Crystal record: GeTi2O4 (Fd-3m)

This crystal was built from GeFe2O4 (Fd-3m) by replacing Fe by Ti.

The geometry is from PBE (420 eV cutoff) under symmetry constraints. Single-point runs followed with r2SCAN. Values from the machine-learned potential SevenNet-l3i5 follow a separate relaxation.

Computing times, on virtual CPUs of a shared Intel Xeon (Granite Rapids) server
Method | k-points | One run
PBE | 7×7×7 | 2.1 min on 1 CPU
r2SCAN | 7×7×7 | 4 min on 1 CPU
SevenNet-l3i5 | n/a | 1 s on 1 CPU
One run is the wall time to compute the 14-atom cell from scratch, at fixed geometry with those k-points, plus any analysis of its bands, orbitals and charges, which differs between methods.

A machine-learned potential finds that this structure, once disturbed, distorts and gains at least 13 meV per atom. The density of states is a broadened average over interpolated bands, and can be 20% or more from the value at the Fermi level itself. PBE often misses the gap of magnetic compounds like this one. The spins were started parallel, and another order may lie lower.

Formation energy (eV/atom): PBE gives −2.203
Spin moment per atom (μB): PBE gives 0.23, r2SCAN gives 0.28
Volume per atom (Å³): PBE gives 12.20, SevenNet-l3i5 gives 12.26
Density of states within 0.4 eV of E_F (states/eV per atom): PBE gives 0.60, r2SCAN gives 0.50

It has no band gap in PBE, and the states at the Fermi level are mainly Ti d.

At 0 K, SevenNet-l3i5 finds it unstable, with imaginary vibration at the zone centre (down to 240i cm⁻¹).

{"space_group": "Fd-3m (No. 227, origin choice 1)", "abc_angstrom": [8.809, 8.809, 8.809], "angles": [90, 90, 90], "sites": [["O", "32e", 0.1401, 0.1401, 0.3599], ["Ti", "16c", 0.125, 0.125, 0.125], ["Ge", "8b", 0, 0, 0.5]]}